Relaxed structures: Zr2MnCu

Biaxial strain was applied to Zr2MnCu in the (001) plane. Positive strain is tensile. The atoms and the rest of the lattice relaxed, so that the only stress is the imposed one.

Zr2MnCu (Immm), relaxed in SG4 (VASP):
{"group": "Immm", "cell": {"a": 6.361, "b": 6.384, "c": 12.764}, "sites": [["Cu", "2a", 0, 0, 0], ["Cu", "2d", 0, 0.5, 0], ["Cu", "4i", 0, 0, 0.2456], ["Mn", "2b", 0, 0.5, 0.5], ["Mn", "2c", 0, 0, 0.5], ["Mn", "4j", 0, 0.5, 0.2513], ["Zr", "16o", 0.2421, 0.2498, 0.375]]}

Zr2MnCu (Immm), -3% biaxial strain in the (001) plane, relaxed in r2SCAN (VASP):
{"group": "Immm", "cell": {"a": 6.207, "b": 6.254, "c": 13.335}, "sites": [["Cu", "2b", 0, 0.5, 0.5], ["Cu", "2c", 0, 0, 0.5], ["Cu", "4i", 0, 0, 0.2528], ["Mn", "2a", 0, 0, 0], ["Mn", "2d", 0, 0.5, 0], ["Mn", "4j", 0, 0.5, 0.2453], ["Zr", "16o", 0.244, 0.2488, 0.1248]]}

Zr2MnCu (Immm), -3% biaxial strain in the (001) plane, relaxed in PBEsol (VASP):
{"group": "Immm", "cell": {"a": 6.163, "b": 6.182, "c": 13.218}, "sites": [["Cu", "2b", 0, 0.5, 0.5], ["Cu", "2c", 0, 0, 0.5], ["Cu", "4i", 0, 0, 0.2539], ["Mn", "2a", 0, 0, 0], ["Mn", "2d", 0, 0.5, 0], ["Mn", "4j", 0, 0.5, 0.2442], ["Zr", "16o", 0.244, 0.2489, 0.1247]]}

Zr2MnCu (Immm), -3% biaxial strain in the (001) plane, relaxed in SG4 (VASP):
{"group": "Immm", "cell": {"a": 6.168, "b": 6.193, "c": 13.233}, "sites": [["Cu", "2b", 0, 0.5, 0.5], ["Cu", "2c", 0, 0, 0.5], ["Cu", "4i", 0, 0, 0.2536], ["Mn", "2a", 0, 0, 0], ["Mn", "2d", 0, 0.5, 0], ["Mn", "4j", 0, 0.5, 0.2446], ["Zr", "16o", 0.2441, 0.2489, 0.1248]]}

Zr2MnCu (Immm), -1.5% biaxial strain in the (001) plane, relaxed in r2SCAN (VASP):
{"group": "Immm", "cell": {"a": 6.303, "b": 6.35, "c": 13.1}, "sites": [["Cu", "2b", 0, 0.5, 0.5], ["Cu", "2c", 0, 0, 0.5], ["Cu", "4i", 0, 0, 0.2528], ["Mn", "2a", 0, 0, 0], ["Mn", "2d", 0, 0.5, 0], ["Mn", "4j", 0, 0.5, 0.2471], ["Zr", "16o", 0.243, 0.2494, 0.1249]]}

Zr2MnCu (Immm), -1.5% biaxial strain in the (001) plane, relaxed in PBEsol (VASP):
{"group": "Immm", "cell": {"a": 6.259, "b": 6.278, "c": 12.975}, "sites": [["Cu", "2b", 0, 0.5, 0.5], ["Cu", "2c", 0, 0, 0.5], ["Cu", "4i", 0, 0, 0.2543], ["Mn", "2a", 0, 0, 0], ["Mn", "2d", 0, 0.5, 0], ["Mn", "4j", 0, 0.5, 0.2463], ["Zr", "16o", 0.243, 0.2494, 0.1249]]}

Zr2MnCu (Immm), -1.5% biaxial strain in the (001) plane, relaxed in SG4 (VASP):
{"group": "Immm", "cell": {"a": 6.263, "b": 6.289, "c": 12.989}, "sites": [["Cu", "2b", 0, 0.5, 0.5], ["Cu", "2c", 0, 0, 0.5], ["Cu", "4i", 0, 0, 0.254], ["Mn", "2a", 0, 0, 0], ["Mn", "2d", 0, 0.5, 0], ["Mn", "4j", 0, 0.5, 0.2466], ["Zr", "16o", 0.2431, 0.2494, 0.1249]]}

Zr2MnCu (Immm), +1.5% biaxial strain in the (001) plane, relaxed in r2SCAN (VASP):
{"group": "Immm", "cell": {"a": 6.495, "b": 6.544, "c": 12.704}, "sites": [["Cu", "2a", 0, 0, 0], ["Cu", "2d", 0, 0.5, 0], ["Cu", "4i", 0, 0, 0.247], ["Mn", "2b", 0, 0.5, 0.5], ["Mn", "2c", 0, 0, 0.5], ["Mn", "4j", 0, 0.5, 0.2497], ["Zr", "16o", 0.2411, 0.2502, 0.3748]]}

Zr2MnCu (Immm), +1.5% biaxial strain in the (001) plane, relaxed in PBEsol (VASP):
{"group": "Immm", "cell": {"a": 6.449, "b": 6.469, "c": 12.545}, "sites": [["Cu", "2a", 0, 0, 0], ["Cu", "2d", 0, 0.5, 0], ["Cu", "4i", 0, 0, 0.2448], ["Mn", "2b", 0, 0.5, 0.5], ["Mn", "2c", 0, 0, 0.5], ["Mn", "4j", 0, 0.5, 0.2497], ["Zr", "16o", 0.2411, 0.2501, 0.375]]}

Zr2MnCu (Immm), +1.5% biaxial strain in the (001) plane, relaxed in SG4 (VASP):
{"group": "Immm", "cell": {"a": 6.454, "b": 6.481, "c": 12.567}, "sites": [["Cu", "2b", 0, 0.5, 0.5], ["Cu", "2c", 0, 0, 0.5], ["Cu", "4i", 0, 0, 0.2547], ["Mn", "2a", 0, 0, 0], ["Mn", "2d", 0, 0.5, 0], ["Mn", "4j", 0, 0.5, 0.2504], ["Zr", "16o", 0.2412, 0.2501, 0.1251]]}

Zr2MnCu (Immm), +3% biaxial strain in the (001) plane, relaxed in r2SCAN (VASP):
{"group": "Immm", "cell": {"a": 6.591, "b": 6.64, "c": 12.541}, "sites": [["Cu", "2a", 0, 0, 0], ["Cu", "2d", 0, 0.5, 0], ["Cu", "4i", 0, 0, 0.2466], ["Mn", "2b", 0, 0.5, 0.5], ["Mn", "2c", 0, 0, 0.5], ["Mn", "4j", 0, 0.5, 0.2487], ["Zr", "16o", 0.2401, 0.2504, 0.3747]]}

Zr2MnCu (Immm), +3% biaxial strain in the (001) plane, relaxed in PBEsol (VASP):
{"group": "Immm", "cell": {"a": 6.544, "b": 6.565, "c": 12.365}, "sites": [["Cu", "2a", 0, 0, 0], ["Cu", "2d", 0, 0.5, 0], ["Cu", "4i", 0, 0, 0.2443], ["Mn", "2b", 0, 0.5, 0.5], ["Mn", "2c", 0, 0, 0.5], ["Mn", "4j", 0, 0.5, 0.2483], ["Zr", "16o", 0.2402, 0.2503, 0.3749]]}

Zr2MnCu (Immm), +3% biaxial strain in the (001) plane, relaxed in SG4 (VASP):
{"group": "Immm", "cell": {"a": 6.549, "b": 6.576, "c": 12.391}, "sites": [["Cu", "2a", 0, 0, 0], ["Cu", "2d", 0, 0.5, 0], ["Cu", "4i", 0, 0, 0.2448], ["Mn", "2b", 0, 0.5, 0.5], ["Mn", "2c", 0, 0, 0.5], ["Mn", "4j", 0, 0.5, 0.2483], ["Zr", "16o", 0.2404, 0.2503, 0.3749]]}

Zr2MnCu (Immm), +3% biaxial strain in the (001) plane, other dimensions held, relaxed in r2SCAN (VASP):
{"group": "Immm", "cell": {"a": 6.591, "b": 6.64, "c": 12.888}, "sites": [["Cu", "2a", 0, 0, 0], ["Cu", "2d", 0, 0.5, 0], ["Cu", "4i", 0, 0, 0.2475], ["Mn", "2b", 0, 0.5, 0.5], ["Mn", "2c", 0, 0, 0.5], ["Mn", "4j", 0, 0.5, 0.251], ["Zr", "16o", 0.24, 0.2504, 0.3748]]}

Zr2MnCu (Immm), +3% biaxial strain in the (001) plane, other dimensions held, relaxed in PBEsol (VASP):
{"group": "Immm", "cell": {"a": 6.544, "b": 6.565, "c": 12.747}, "sites": [["Cu", "2a", 0, 0, 0], ["Cu", "2d", 0, 0.5, 0], ["Cu", "4i", 0, 0, 0.245], ["Mn", "2b", 0, 0.5, 0.5], ["Mn", "2c", 0, 0, 0.5], ["Mn", "4j", 0, 0.5, 0.2511], ["Zr", "16o", 0.24, 0.2504, 0.3749]]}

Zr2MnCu (Immm), +3% biaxial strain in the (001) plane, other dimensions held, relaxed in SG4 (VASP):
{"group": "Immm", "cell": {"a": 6.549, "b": 6.576, "c": 12.764}, "sites": [["Cu", "2a", 0, 0, 0], ["Cu", "2d", 0, 0.5, 0], ["Cu", "4i", 0, 0, 0.2455], ["Mn", "2b", 0, 0.5, 0.5], ["Mn", "2c", 0, 0, 0.5], ["Mn", "4j", 0, 0.5, 0.2509], ["Zr", "16o", 0.2402, 0.2504, 0.3749]]}
